Computed properties of OsAlO4 (P21/c)

OsAlO4 was built from RuAlO4 (P21/c) by replacing Ru by Os.

Method
r2SCAN: meta-GGA DFT (VASP), gave the structure
PBEsol: plane-wave DFT (VASP), relaxed for itself
MACE-MPA-0: machine-learned potential, relaxed for itself

Computing times, on virtual CPUs of a shared Intel Xeon server
Method | k-points | One run
r2SCAN (VASP) | 6×7×6 | not given
r2SCAN (GPAW) | 6×7×6 | 10 min on 8 CPUs
PBEsol (VASP) | 6×7×6 | not given
HSE06 (VASP) | 4×4×4 | not given
MACE-MPA-0 | n/a | under 1 s on 1 CPU
One run is the wall time to compute the 12-atom cell from scratch, at fixed geometry with those k-points, plus any analysis of its bands, orbitals and charges, which differs between methods.

r2SCAN tends to overstate a metal's moments. r2SCAN often misses the gap of magnetic compounds like this one. The density of states is a broadened average over interpolated bands, and can be 20% or more from the value at the Fermi level itself. Bulk OsAlO4 was computed with parallel spins. At its relaxed geometry under PBEsol, the lower of two antiparallel starts ends within 15 meV per magnetic atom, so the true order is left open. That test may not hold for r2SCAN, which finds much larger moments. A review of the runs doubts the spin moment per atom from HSE06 (VASP), as a missing or small moment may come from starting with too little spin, or none.

Structure
data_OsAlO4
_symmetry_space_group_name_H-M 'P21/c'
_symmetry_Int_Tables_number 14
_cell_length_a 5.331
_cell_length_b 4.49
_cell_length_c 5.378
_cell_angle_alpha 90
_cell_angle_beta 112.9
_cell_angle_gamma 90
loop_
_atom_site_label
_atom_site_fract_x
_atom_site_fract_y
_atom_site_fract_z
O1 0.1481 0.798 0.3395
O2 0.3408 0.194 0.1433
Al1 0 0 0
Os1 0.5 0 0.5

Stability
At 0 K, MACE-MPA-0 finds no imaginary vibration at the zone centre.

Properties
Formation energy (eV/atom): r2SCAN gives −1.983
Spin moment per atom (μB): r2SCAN gives 0.17, PBEsol gives 0.10
Volume per atom (Å³): r2SCAN gives 9.88, MACE-MPA-0 gives 9.96
Bulk modulus (GPa): MACE-MPA-0 gives 202
Density of states within 0.4 eV of E_F (states/eV per atom): r2SCAN gives 0.38, PBEsol gives 0.53

It has no band gap in r2SCAN, and the states at the Fermi level are mainly Os d and O p.